Monoclinic Cs2Li2ThO4 from first principles

Cs2Li2ThO4 was modelled from Rb2Na2ThO4 (C2/m) by replacing Na by Li, then replacing Rb by Cs.

Method
The geometry is from r2SCAN (500 eV cutoff) under symmetry constraints. Values from the hybrid HSE06, PBEsol and the machine-learned potential MACE-MPA-0 follow a separate relaxation.

Computing times, on virtual CPUs of a shared AMD EPYC server
Method | k-points | One run
r2SCAN | 7×7×7 | 70 s on 1 CPU
PBEsol | 7×7×7 | 47 s on 1 CPU
r2SCAN (second run) | 7×7×7 | 49 s on 1 CPU
r2SCAN0 | 4×4×4 | 51 s on 2 CPUs
HSE06 | 4×4×4 | 56 s on 1 CPU
MACE-MPA-0 | n/a | under 1 s on 1 CPU
One run is the wall time to compute the 9-atom cell from scratch, at fixed geometry with those k-points, plus any analysis of its bands, orbitals and charges, which differs between methods. Semilocal runs correct the energies, forces and stresses of r2SCAN0 and HSE06 for a coarse k-mesh, and a single run's time leaves them out.

An atom moved by 0.9 Å as the cell relaxed, so its bonds may not be those that it was built with. The cell's proportions changed by 68% as it relaxed. Spin-orbit coupling is left out of the properties listed below, though the crystal holds Th. The HSE06 k-mesh is coarse, which can put its gap about 0.05 eV off.

Structure
Monoclinic, C2/m (No. 12), with a = 12.968 Å, b = 3.678 Å, c = 7.050 Å, β = 110.5°
O 4i (0.1897, 0, 0.110), 4i (0.4788, 0, 0.195)
Li 4i (0.3162, 0, 0.020)
Cs 4i (0.1466, 0, 0.585)
Th 2a (0, 0, 0)

Stability
At 0 K, r2SCAN finds no imaginary vibration at the zone centre.

Properties
Property | r2SCAN | HSE06 | PBEsol | MACE-MPA-0
Band gap (eV) | 4.00 | 4.95 | 3.49 | n/a
Formation energy (eV/atom) | −2.472 | −2.308 | −2.331 | −2.390
Volume per atom (Å³) | 17.50 | 17.60 | 17.01 | 18.04
Mean static permittivity | 13.9 | n/a | 15.1 | n/a
Bulk modulus (GPa) | n/a | 48 | 52 | 43
Harmonic-mean electron mass (m_e) | 0.622 | 0.583 | 0.615 | n/a
Harmonic-mean hole mass (m_e) | n/a | n/a | 2.42 | n/a
Mean electronic permittivity | 3.54 | n/a | 3.89 | n/a
Shear modulus (GPa) | n/a | 21 | 24 | 20
Debye temperature from elasticity (K) | n/a | 238 | 251 | 236

In r2SCAN the gap is indirect; the valence edge is mainly O p; the conduction edge is mainly Cs d and Th d.